Relaxed structures: InAlN2

One point defect at a time was put into InAlN2: N vacancy (next to 1 Al and 3 In); Al-on-In antisite; Cu interstitial. The perfect cell has 36 atoms. Its lattice was held, and the atoms relaxed.

A neutral N vacancy (next to 1 Al and 3 In) in InAlN2 (P3m1), 36-atom cell, relaxed in PBE (Quantum ESPRESSO):
{"group": "R3m", "cell": {"a": 10.004, "c": 16.484}, "sites": [["Al", "3a", 0, 0, 0.2195], ["Al", "3a", 0, 0, 0.553], ["Al", "3a", 0, 0, 0.9025], ["Al", "18c", 0.0003, 0.3354, 0.2203], ["In", "9b", 0.1012, 0.2023, 0.722], ["In", "9b", 0.1084, 0.5542, 0.7232], ["In", "9b", 0.111, 0.5555, 0.0524], ["N", "3a", 0, 0, 0.1054], ["N", "3a", 0, 0, 0.4388], ["N", "9b", 0.11, 0.2201, 0.9205], ["N", "9b", 0.1103, 0.5551, 0.9184], ["N", "9b", 0.111, 0.2221, 0.5867], ["N", "18c", 0.0007, 0.3275, 0.7726]]}

A neutral Al-on-In antisite in InAlN2 (P3m1), 36-atom cell, relaxed in PBE (Quantum ESPRESSO):
{"group": "R3m", "cell": {"a": 10.004, "c": 16.484}, "sites": [["Al", "3a", 0, 0, 0.8349], ["Al", "9b", 0.2186, 0.1093, 0.9958], ["Al", "9b", 0.2202, 0.1101, 0.6679], ["Al", "9b", 0.222, 0.4441, 0.998], ["In", "3a", 0, 0, 0.1647], ["In", "3a", 0, 0, 0.4981], ["In", "18c", 0.0028, 0.3357, 0.4989], ["N", "3a", 0, 0, 0.0317], ["N", "3a", 0, 0, 0.365], ["N", "3a", 0, 0, 0.7117], ["N", "9b", 0.2019, 0.1009, 0.8796], ["N", "9b", 0.2215, 0.1108, 0.5526], ["N", "9b", 0.222, 0.111, 0.2175], ["N", "18c", 0.0014, 0.3345, 0.6977]]}

A neutral Cu interstitial in InAlN2 (P3m1), 36-atom cell, relaxed in PBE (Quantum ESPRESSO):
{"group": "R3m", "cell": {"a": 10.004, "c": 16.484}, "sites": [["Al", "9b", 0.094, 0.547, 0.1058], ["Al", "9b", 0.1095, 0.219, 0.1104], ["Al", "9b", 0.1096, 0.5548, 0.4458], ["Cu", "3a", 0, 0, 0.5098], ["In", "9b", 0.2211, 0.1105, 0.6136], ["In", "9b", 0.2214, 0.4428, 0.944], ["In", "9b", 0.222, 0.444, 0.6114], ["N", "9b", 0.1078, 0.5539, 0.3331], ["N", "9b", 0.1104, 0.5552, 0.9943], ["N", "9b", 0.1107, 0.2214, 0.9967], ["N", "9b", 0.2181, 0.1091, 0.8113], ["N", "9b", 0.2198, 0.4395, 0.14], ["N", "9b", 0.2213, 0.1107, 0.1446]]}
